Monoclinic Pb3ZrNb2O9 from first principles

Pb3ZrNb2O9 was modelled from Pb3ZrTi2O9 (Pm; itself made from PbTiO3 by substitution) by replacing Ti by Nb.

VASP relaxed the cell in PBE, with PBE PAW potentials (O, Zr_sv, Nb_sv, Pb_d), a 520 eV cutoff, Gaussian smearing of 0.1 eV. A copy was also relaxed with the machine-learned potential MACE-MPA-0.

Computing times, on virtual CPUs of a shared server
Method | k-points | One run
PBE (VASP) | 6×9×4 | 3.7 min on 8 CPUs
MACE-MPA-0 | n/a | under 1 s on 1 CPU
One run is the wall time to compute the 15-atom cell from scratch, at fixed geometry with those k-points, plus any analysis of its bands, orbitals and charges, which differs between methods.

The density of states is a broadened average over interpolated bands, and can be 20% or more from the value at the Fermi level itself.

The crystal is monoclinic (Pm). Its primitive cell in fractional coordinates:
a, b, c = 5.901, 4.122, 9.163 Å; α, β, γ = 90°, 108.74°, 90°
O 0.3637 0.5 0.1834
O 0.1785 0 0.34
O 0.5005 0.5 0.515
O 0.9973 0.5 0.4966
O 0.824 0 0.6728
O 0.1817 0.5 0.8597
O 0.6664 0.5 0.8425
O 0.5175 0 0.0173
O 0.8599 0.5 0.1732
Nb 0.1877 0.5 0.3395
Nb 0.5294 0.5 0.0189
Zr 0.8613 0.5 0.6808
Pb 0.071 0 0.0192
Pb 0.7321 0 0.3516
Pb 0.4094 0 0.6798

Property | Method and value
Formation energy (eV/atom) | PBE gives −2.165, MACE-MPA-0 gives −2.238
Volume per atom (Å³) | PBE gives 14.07, MACE-MPA-0 gives 14.56
Bulk modulus (GPa) | MACE-MPA-0 gives 102
Density of states within 0.4 eV of E_F (states/eV per atom) | PBE gives 0.30

It has no band gap in PBE, and the states at the Fermi level are mainly Nb d.

At 0 K, MACE-MPA-0 finds no imaginary vibration in a supercell of 60 atoms.